Crystal record: AgPt2CoAl4 (Cmmm)

This crystal was built from Ir3CoAl4 (Cmmm; itself made from IrAl by substitution) by replacing 66.7% of the Ir by Pt in an ordered pattern, then replacing Ir by Ag.

Our DFT code relaxed the cell in r2SCAN, with our DFT code's soft PAW datasets, plane waves to 500 eV, Gaussian smearing of 0.1 eV. That geometry also served for the hybrid HSE06 (our DFT code). A copy was also relaxed with PBEsol (our DFT code) and the machine-learned potential SevenNet-l3i5.

Computing times, on virtual CPUs of a shared AMD EPYC server
Method | k-points | One run
r2SCAN (our DFT code) | 7×7×9 | 69 s on 1 CPU
r2SCAN (VASP) | 7×7×9 | not given
PBEsol (our DFT code) | 7×7×9 | 40 s on 1 CPU
r2SCAN (our DFT code, second run) | 7×7×9 | 49 s on 1 CPU
HSE06 (our DFT code) | 6×6×7 | 1.7 min on 4 CPUs
SevenNet-l3i5 | n/a | under 1 s on 1 CPU
PBEsol+DMFT (w2dynamics) | 8×8×8 | not given
One run is the wall time to compute the 8-atom cell from scratch, at fixed geometry with those k-points, plus any analysis of its bands, orbitals and charges, which differs between methods. DMFT's k-points and times are for primitive cells, which can have fewer atoms, and one run covers its bands and all the iterations of its loop.

The properties listed below are for a state with no moment on Co. HSE06 tends to make a metal's bands too wide and its moments too large, so a GGA is often nearer to measurement. The density of states is a broadened average over interpolated bands, and can be 20% or more from the value at the Fermi level itself.

data_AgPt2CoAl4
_symmetry_space_group_name_H-M 'Cmmm'
_symmetry_Int_Tables_number 65
_cell_length_a 6.335
_cell_length_b 8.478
_cell_length_c 4.178
_cell_angle_alpha 90
_cell_angle_beta 90
_cell_angle_gamma 90
loop_
_atom_site_label
_atom_site_fract_x
_atom_site_fract_y
_atom_site_fract_z
Al1 0.25 0.25 0
Al2 0.2682 0 0.5
Co1 0 0.5 0
Pt1 0 0.2557 0.5
Ag1 0 0 0

Property | r2SCAN | HSE06 | PBEsol | SevenNet-l3i5
Formation energy (eV/atom) | −0.599 | n/a | −0.616 | −0.663
Volume per atom (Å³) | 14.02 | n/a | 13.93 | 14.38
Bulk modulus (GPa) | n/a | n/a | 173 | 162
Density of states at E_F (states/eV per atom) | 0.35 | 0.26 | 0.37 | n/a
Shear modulus (GPa) | n/a | n/a | 48 | 29
Debye temperature from elasticity (K) | n/a | n/a | 306 | 241
Highest phonon at Γ (cm⁻¹) | n/a | n/a | 333 | 320

It has no band gap in r2SCAN. It has none in HSE06 either. Dynamical mean-field theory (PBEsol+DMFT in w2dynamics; U = 7.3 eV and J = 0.88 eV on Co d) describes the paramagnet at 600 K. Such results depend on U and J. The paramagnet is a Fermi liquid. It has a mass enhancement of 1.3 and no large unscreened d moment.

At 0 K, PBEsol finds no imaginary vibration at the zone centre.